Relaxed structures: Pb3SnSe2Te2

A uniaxial stress strained Pb3SnSe2Te2 along [110]. Positive strain is tensile. The atoms and the rest of the lattice relaxed, so that the only stress is the imposed one.

Pb3SnSe2Te2 (P4/mmm), unstable to distortion according to a learned potential, relaxed in r2SCAN (VASP):
{"group": "P4/mmm", "cell": {"a": 4.463, "c": 12.711}, "sites": [["Pb", "1b", 0, 0, 0.5], ["Pb", "2h", 0.5, 0.5, 0.2491], ["Se", "2g", 0, 0, 0.2455], ["Sn", "1a", 0, 0, 0], ["Te", "1c", 0.5, 0.5, 0], ["Te", "1d", 0.5, 0.5, 0.5]]}

Pb3SnSe2Te2 (P4/mmm), unstable to distortion according to a learned potential, relaxed in PBEsol (VASP):
{"group": "P4/mmm", "cell": {"a": 4.406, "c": 12.543}, "sites": [["Pb", "1b", 0, 0, 0.5], ["Pb", "2h", 0.5, 0.5, 0.2493], ["Se", "2g", 0, 0, 0.2456], ["Sn", "1a", 0, 0, 0], ["Te", "1c", 0.5, 0.5, 0], ["Te", "1d", 0.5, 0.5, 0.5]]}

Pb3SnSe2Te2 (P4/mmm), unstable to distortion according to a learned potential, relaxed in MS1 (VASP):
{"group": "P4/mmm", "cell": {"a": 4.441, "c": 12.651}, "sites": [["Pb", "1b", 0, 0, 0.5], ["Pb", "2h", 0.5, 0.5, 0.249], ["Se", "2g", 0, 0, 0.2455], ["Sn", "1a", 0, 0, 0], ["Te", "1c", 0.5, 0.5, 0], ["Te", "1d", 0.5, 0.5, 0.5]]}

Pb3SnSe2Te2 (P4/mmm), unstable to distortion according to a learned potential, relaxed in BLYP (SIESTA):
{"group": "P4/mmm", "cell": {"a": 4.624, "c": 13.16}, "sites": [["Pb", "1b", 0, 0, 0.5], ["Pb", "2h", 0.5, 0.5, 0.2489], ["Se", "2g", 0, 0, 0.2469], ["Sn", "1a", 0, 0, 0], ["Te", "1c", 0.5, 0.5, 0], ["Te", "1d", 0.5, 0.5, 0.5]]}

Pb3SnSe2Te2 (P4/mmm), -1.5% uniaxial strain along [110], relaxed in r2SCAN (VASP):
{"group": "Cmmm", "cell": {"a": 6.217, "b": 6.319, "c": 12.722}, "sites": [["Pb", "2d", 0, 0, 0.5], ["Pb", "4l", 0, 0.5, 0.2491], ["Se", "4k", 0, 0, 0.2454], ["Sn", "2a", 0, 0, 0], ["Te", "2b", 0, 0.5, 0], ["Te", "2c", 0, 0.5, 0.5]]}

Pb3SnSe2Te2 (P4/mmm), -1.5% uniaxial strain along [110], relaxed in PBEsol (VASP):
{"group": "Cmmm", "cell": {"a": 6.138, "b": 6.237, "c": 12.55}, "sites": [["Pb", "2d", 0, 0, 0.5], ["Pb", "4l", 0, 0.5, 0.2493], ["Se", "4k", 0, 0, 0.2455], ["Sn", "2a", 0, 0, 0], ["Te", "2b", 0, 0.5, 0], ["Te", "2c", 0, 0.5, 0.5]]}

Pb3SnSe2Te2 (P4/mmm), -1.5% uniaxial strain along [110], relaxed in MS1 (VASP):
{"group": "Cmmm", "cell": {"a": 6.186, "b": 6.287, "c": 12.659}, "sites": [["Pb", "2d", 0, 0, 0.5], ["Pb", "4l", 0, 0.5, 0.249], ["Se", "4k", 0, 0, 0.2453], ["Sn", "2a", 0, 0, 0], ["Te", "2b", 0, 0.5, 0], ["Te", "2c", 0, 0.5, 0.5]]}

Pb3SnSe2Te2 (P4/mmm), -1.5% uniaxial strain along [110], relaxed in BLYP (SIESTA):
{"group": "Cmmm", "cell": {"a": 6.441, "b": 6.549, "c": 13.174}, "sites": [["Pb", "2d", 0, 0, 0.5], ["Pb", "4l", 0, 0.5, 0.2488], ["Se", "4k", 0, 0, 0.2468], ["Sn", "2a", 0, 0, 0], ["Te", "2b", 0, 0.5, 0], ["Te", "2c", 0, 0.5, 0.5]]}

Pb3SnSe2Te2 (P4/mmm), -0.75% uniaxial strain along [110], relaxed in r2SCAN (VASP):
{"group": "Cmmm", "cell": {"a": 6.264, "b": 6.315, "c": 12.716}, "sites": [["Pb", "2d", 0, 0, 0.5], ["Pb", "4l", 0, 0.5, 0.2491], ["Se", "4k", 0, 0, 0.2454], ["Sn", "2a", 0, 0, 0], ["Te", "2b", 0, 0.5, 0], ["Te", "2c", 0, 0.5, 0.5]]}

Pb3SnSe2Te2 (P4/mmm), -0.75% uniaxial strain along [110], relaxed in PBEsol (VASP):
{"group": "Cmmm", "cell": {"a": 6.184, "b": 6.234, "c": 12.547}, "sites": [["Pb", "2d", 0, 0, 0.5], ["Pb", "4l", 0, 0.5, 0.2493], ["Se", "4k", 0, 0, 0.2456], ["Sn", "2a", 0, 0, 0], ["Te", "2b", 0, 0.5, 0], ["Te", "2c", 0, 0.5, 0.5]]}

Pb3SnSe2Te2 (P4/mmm), -0.75% uniaxial strain along [110], relaxed in MS1 (VASP):
{"group": "Cmmm", "cell": {"a": 6.233, "b": 6.284, "c": 12.655}, "sites": [["Pb", "2d", 0, 0, 0.5], ["Pb", "4l", 0, 0.5, 0.249], ["Se", "4k", 0, 0, 0.2454], ["Sn", "2a", 0, 0, 0], ["Te", "2b", 0, 0.5, 0], ["Te", "2c", 0, 0.5, 0.5]]}

Pb3SnSe2Te2 (P4/mmm), -0.75% uniaxial strain along [110], relaxed in BLYP (SIESTA):
{"group": "Cmmm", "cell": {"a": 6.49, "b": 6.544, "c": 13.17}, "sites": [["Pb", "2d", 0, 0, 0.5], ["Pb", "4l", 0, 0.5, 0.2488], ["Se", "4k", 0, 0, 0.2468], ["Sn", "2a", 0, 0, 0], ["Te", "2b", 0, 0.5, 0], ["Te", "2c", 0, 0.5, 0.5]]}

Pb3SnSe2Te2 (P4/mmm), +0.75% uniaxial strain along [110], relaxed in r2SCAN (VASP):
{"group": "Cmmm", "cell": {"a": 6.308, "b": 6.359, "c": 12.706}, "sites": [["Pb", "2d", 0, 0, 0.5], ["Pb", "4l", 0, 0.5, 0.2491], ["Se", "4k", 0, 0, 0.2456], ["Sn", "2a", 0, 0, 0], ["Te", "2b", 0, 0.5, 0], ["Te", "2c", 0, 0.5, 0.5]]}

Pb3SnSe2Te2 (P4/mmm), +0.75% uniaxial strain along [110], relaxed in PBEsol (VASP):
{"group": "Cmmm", "cell": {"a": 6.228, "b": 6.278, "c": 12.539}, "sites": [["Pb", "2d", 0, 0, 0.5], ["Pb", "4l", 0, 0.5, 0.2493], ["Se", "4k", 0, 0, 0.2457], ["Sn", "2a", 0, 0, 0], ["Te", "2b", 0, 0.5, 0], ["Te", "2c", 0, 0.5, 0.5]]}

Pb3SnSe2Te2 (P4/mmm), +0.75% uniaxial strain along [110], relaxed in MS1 (VASP):
{"group": "Cmmm", "cell": {"a": 6.277, "b": 6.327, "c": 12.647}, "sites": [["Pb", "2d", 0, 0, 0.5], ["Pb", "4l", 0, 0.5, 0.249], ["Se", "4k", 0, 0, 0.2455], ["Sn", "2a", 0, 0, 0], ["Te", "2b", 0, 0.5, 0], ["Te", "2c", 0, 0.5, 0.5]]}

Pb3SnSe2Te2 (P4/mmm), +0.75% uniaxial strain along [110], relaxed in BLYP (SIESTA):
{"group": "Cmmm", "cell": {"a": 6.535, "b": 6.588, "c": 13.151}, "sites": [["Pb", "2d", 0, 0, 0.5], ["Pb", "4l", 0, 0.5, 0.2489], ["Se", "4k", 0, 0, 0.2469], ["Sn", "2a", 0, 0, 0], ["Te", "2b", 0, 0.5, 0], ["Te", "2c", 0, 0.5, 0.5]]}

Pb3SnSe2Te2 (P4/mmm), +1.5% uniaxial strain along [110], relaxed in r2SCAN (VASP):
{"group": "Cmmm", "cell": {"a": 6.305, "b": 6.406, "c": 12.7}, "sites": [["Pb", "2d", 0, 0, 0.5], ["Pb", "4l", 0, 0.5, 0.2491], ["Se", "4k", 0, 0, 0.2456], ["Sn", "2a", 0, 0, 0], ["Te", "2b", 0, 0.5, 0], ["Te", "2c", 0, 0.5, 0.5]]}

Pb3SnSe2Te2 (P4/mmm), +1.5% uniaxial strain along [110], relaxed in PBEsol (VASP):
{"group": "Cmmm", "cell": {"a": 6.225, "b": 6.325, "c": 12.535}, "sites": [["Pb", "2d", 0, 0, 0.5], ["Pb", "4l", 0, 0.5, 0.2493], ["Se", "4k", 0, 0, 0.2457], ["Sn", "2a", 0, 0, 0], ["Te", "2b", 0, 0.5, 0], ["Te", "2c", 0, 0.5, 0.5]]}

Pb3SnSe2Te2 (P4/mmm), +1.5% uniaxial strain along [110], relaxed in MS1 (VASP):
{"group": "Cmmm", "cell": {"a": 6.274, "b": 6.374, "c": 12.643}, "sites": [["Pb", "2d", 0, 0, 0.5], ["Pb", "4l", 0, 0.5, 0.249], ["Se", "4k", 0, 0, 0.2456], ["Sn", "2a", 0, 0, 0], ["Te", "2b", 0, 0.5, 0], ["Te", "2c", 0, 0.5, 0.5]]}

Pb3SnSe2Te2 (P4/mmm), +1.5% uniaxial strain along [110], relaxed in BLYP (SIESTA):
{"group": "Cmmm", "cell": {"a": 6.53, "b": 6.637, "c": 13.146}, "sites": [["Pb", "2d", 0, 0, 0.5], ["Pb", "4l", 0, 0.5, 0.2488], ["Se", "4k", 0, 0, 0.247], ["Sn", "2a", 0, 0, 0], ["Te", "2b", 0, 0.5, 0], ["Te", "2c", 0, 0.5, 0.5]]}

Pb3SnSe2Te2 (P4/mmm), +1.5% uniaxial strain along [110], other dimensions held, relaxed in r2SCAN (VASP):
{"group": "Cmmm", "cell": {"a": 6.312, "b": 6.406, "c": 12.711}, "sites": [["Pb", "2d", 0, 0, 0.5], ["Pb", "4l", 0, 0.5, 0.2491], ["Se", "4k", 0, 0, 0.2456], ["Sn", "2a", 0, 0, 0], ["Te", "2b", 0, 0.5, 0], ["Te", "2c", 0, 0.5, 0.5]]}

Pb3SnSe2Te2 (P4/mmm), +1.5% uniaxial strain along [110], other dimensions held, relaxed in PBEsol (VASP):
{"group": "Cmmm", "cell": {"a": 6.231, "b": 6.325, "c": 12.543}, "sites": [["Pb", "2d", 0, 0, 0.5], ["Pb", "4l", 0, 0.5, 0.2493], ["Se", "4k", 0, 0, 0.2457], ["Sn", "2a", 0, 0, 0], ["Te", "2b", 0, 0.5, 0], ["Te", "2c", 0, 0.5, 0.5]]}

Pb3SnSe2Te2 (P4/mmm), +1.5% uniaxial strain along [110], other dimensions held, relaxed in MS1 (VASP):
{"group": "Cmmm", "cell": {"a": 6.28, "b": 6.374, "c": 12.652}, "sites": [["Pb", "2d", 0, 0, 0.5], ["Pb", "4l", 0, 0.5, 0.249], ["Se", "4k", 0, 0, 0.2456], ["Sn", "2a", 0, 0, 0], ["Te", "2b", 0, 0.5, 0], ["Te", "2c", 0, 0.5, 0.5]]}

Pb3SnSe2Te2 (P4/mmm), +1.5% uniaxial strain along [110], other dimensions held, relaxed in BLYP (SIESTA):
{"group": "Cmmm", "cell": {"a": 6.539, "b": 6.637, "c": 13.161}, "sites": [["Pb", "2d", 0, 0, 0.5], ["Pb", "4l", 0, 0.5, 0.2488], ["Se", "4k", 0, 0, 0.2469], ["Sn", "2a", 0, 0, 0], ["Te", "2b", 0, 0.5, 0], ["Te", "2c", 0, 0.5, 0.5]]}
